Relaxed structures: WPt2

The amount of Ca in WPt2 was varied, by putting it in place of one Pt atom in cells of 27, 15 and 6 atoms. In each cell the atoms and the lattice relaxed.

WPt2 (Immm), relaxed in LDA (VASP):
{"group": "Immm", "cell": {"a": 2.748, "b": 3.928, "c": 8.232}, "sites": [["Pt", "4i", 0, 0, 0.3366], ["W", "2a", 0, 0, 0]]}

WPt2 (Immm), relaxed in LAK (VASP):
{"group": "Immm", "cell": {"a": 2.804, "b": 3.994, "c": 8.394}, "sites": [["Pt", "4i", 0, 0, 0.3374], ["W", "2a", 0, 0, 0]]}

Ca substituting for Pt in WPt2 (Immm), 5.56% Ca, relaxed in r2SCAN (our DFT code):
{"group": "Imm2", "cell": {"a": 8.322, "b": 11.962, "c": 8.379}, "sites": [["Ca", "2a", 0, 0, 0.3169], ["Pt", "2a", 0, 0, 0.6565], ["Pt", "4c", 0.1673, 0.5, 0.1639], ["Pt", "4c", 0.1707, 0.5, 0.8401], ["Pt", "4d", 0, 0.3322, 0.3397], ["Pt", "4d", 0, 0.3369, 0.6664], ["Pt", "8e", 0.1668, 0.1682, 0.8362], ["Pt", "8e", 0.1678, 0.1661, 0.1612], ["W", "2a", 0, 0, 0.974], ["W", "4c", 0.1685, 0.5, 0.5015], ["W", "4d", 0, 0.3335, 0.0025], ["W", "8e", 0.1694, 0.1713, 0.5087]]}

Ca substituting for Pt in WPt2 (Immm), 5.56% Ca, relaxed in PBEsol (our DFT code):
{"group": "Imm2", "cell": {"a": 8.284, "b": 11.903, "c": 8.336}, "sites": [["Ca", "2a", 0, 0, 0.6824], ["Pt", "2a", 0, 0, 0.3422], ["Pt", "4c", 0.1673, 0.5, 0.8363], ["Pt", "4c", 0.1705, 0.5, 0.1605], ["Pt", "4d", 0, 0.3322, 0.6606], ["Pt", "4d", 0, 0.3366, 0.3337], ["Pt", "8e", 0.1669, 0.1681, 0.1637], ["Pt", "8e", 0.1677, 0.1662, 0.8384], ["W", "2a", 0, 0, 0.0238], ["W", "4c", 0.1681, 0.5, 0.4987], ["W", "4d", 0, 0.3335, 0.9978], ["W", "8e", 0.169, 0.1708, 0.492]]}

Ca substituting for Pt in WPt2 (Immm), 5.56% Ca, relaxed in HSE06 (our DFT code):
{"group": "Imm2", "cell": {"a": 8.306, "b": 11.929, "c": 8.34}, "sites": [["Ca", "2a", 0, 0, 0.6828], ["Pt", "2a", 0, 0, 0.3429], ["Pt", "4c", 0.1672, 0.5, 0.8362], ["Pt", "4c", 0.1708, 0.5, 0.1601], ["Pt", "4d", 0, 0.3321, 0.6603], ["Pt", "4d", 0, 0.3369, 0.3337], ["Pt", "8e", 0.1667, 0.1682, 0.1638], ["Pt", "8e", 0.1681, 0.166, 0.8387], ["W", "2a", 0, 0, 0.0265], ["W", "4c", 0.1684, 0.5, 0.4992], ["W", "4d", 0, 0.3335, 0.9973], ["W", "8e", 0.1701, 0.1717, 0.491]]}

Ca substituting for Pt in WPt2 (Immm), 10% Ca, relaxed in r2SCAN (our DFT code):
15
Lattice="-4.2038 2.0074 4.2047 -4.2038 2.0074 -4.2047 -5.6087 -4.0222 0" pbc="T T T"
Pt -8.405 0.027 -2.806
Pt -5.611 -0.035 -2.806
Ca -4.204 2.007 -1.517
Pt -6.999 -2.016 -1.368
Pt -7.017 2.008 -1.368
W -5.689 -0.107 0.079
W -2.656 -0.074 0.106
W -11.36 0.066 0.106
W -8.327 0.099 0.079
Pt -4.204 2.007 1.291
Pt -7.075 -2.017 1.365
Pt -6.941 2.009 1.365
Pt -5.634 -0.06 2.858
Pt -8.383 0.053 2.858
W -4.204 2.007 3.961

Ca substituting for Pt in WPt2 (Immm), 10% Ca, relaxed in PBEsol (our DFT code):
15
Lattice="-4.1761 1.9961 4.1837 -4.1761 1.9961 -4.1837 -5.5704 -3.9971 0" pbc="T T T"
Pt -8.35 0.019 -2.795
Pt -5.572 -0.023 -2.795
Ca -4.176 1.996 -1.503
Pt -6.954 -1.999 -1.361
Pt -6.969 1.994 -1.361
W -5.633 -0.093 0.073
W -2.666 -0.066 0.095
W -11.256 0.061 0.095
W -8.289 0.089 0.073
Pt -4.176 1.996 1.304
Pt -7.02 -2.004 1.358
Pt -6.902 1.999 1.358
Pt -5.593 -0.054 2.839
Pt -8.33 0.049 2.839
W -4.176 1.996 3.967

Ca substituting for Pt in WPt2 (Immm), 10% Ca, relaxed in HSE06 (our DFT code):
15
Lattice="-4.1949 2.0031 4.183 -4.1949 2.0031 -4.183 -5.5998 -4.02 0" pbc="T T T"
Pt -8.386 0.027 -2.788
Pt -5.603 -0.041 -2.788
Ca -4.195 2.003 -1.509
Pt -6.989 -2.021 -1.362
Pt -7 2.007 -1.362
W -5.688 -0.116 0.078
W -2.641 -0.078 0.104
W -11.349 0.064 0.104
W -8.302 0.102 0.078
Pt -4.195 2.003 1.287
Pt -7.061 -2.017 1.36
Pt -6.928 2.003 1.36
Pt -5.622 -0.056 2.844
Pt -8.368 0.042 2.844
W -4.195 2.003 3.935

Ca substituting for Pt in WPt2 (Immm), 25% Ca, relaxed in r2SCAN (our DFT code):
6
Lattice="1.3816 -2.1021 4.4047 -1.3816 2.1021 4.4047 -2.6855 -4.1483 0" pbc="T T T"
Pt -1.343 -2.074 1.354
Ca 0 0 2.806
W -1.343 -2.074 4.719
Pt 0 0 5.828
Pt -1.343 -2.074 7.441
W 0 0 8.684

Ca substituting for Pt in WPt2 (Immm), 25% Ca, relaxed in PBEsol (our DFT code):
6
Lattice="1.3692 -2.0795 4.3428 -1.3692 2.0795 4.3428 -2.6992 -4.1287 0" pbc="T T T"
Pt -1.35 -2.064 1.36
Ca 0 0 2.775
W -1.35 -2.064 4.618
Pt 0 0 5.746
Pt -1.35 -2.064 7.331
W 0 0 8.57

Ca substituting for Pt in WPt2 (Immm), 25% Ca, relaxed in LDA (VASP):
6
Lattice="1.3592 -2.068 4.308 -1.3592 2.068 4.308 -2.694 -4.1153 0" pbc="T T T"
Pt -1.347 -2.058 1.362
Ca 0 0 2.753
W -1.347 -2.058 4.568
Pt 0 0 5.7
Pt -1.347 -2.058 7.272
W 0 0 8.501

Ca substituting for Pt in WPt2 (Immm), 25% Ca, relaxed in LAK (VASP):
6
Lattice="1.4127 -2.1379 4.5172 -1.4127 2.1379 4.5172 -2.678 -4.1742 0" pbc="T T T"
Pt -1.339 -2.087 1.35
Ca 0 0 2.864
W -1.339 -2.087 4.894
Pt 0 0 5.965
Pt -1.339 -2.087 7.642
W 0 0 8.905

Ca substituting for Pt in WPt2 (Immm), 25% Ca, relaxed in HSE06 (our DFT code):
6
Lattice="1.3786 -2.0995 4.3989 -1.3786 2.0995 4.3989 -2.6675 -4.1351 0" pbc="T T T"
Pt -1.334 -2.068 1.34
Ca 0 0 2.81
W -1.334 -2.068 4.698
Pt 0 0 5.826
Pt -1.334 -2.068 7.426
W 0 0 8.693
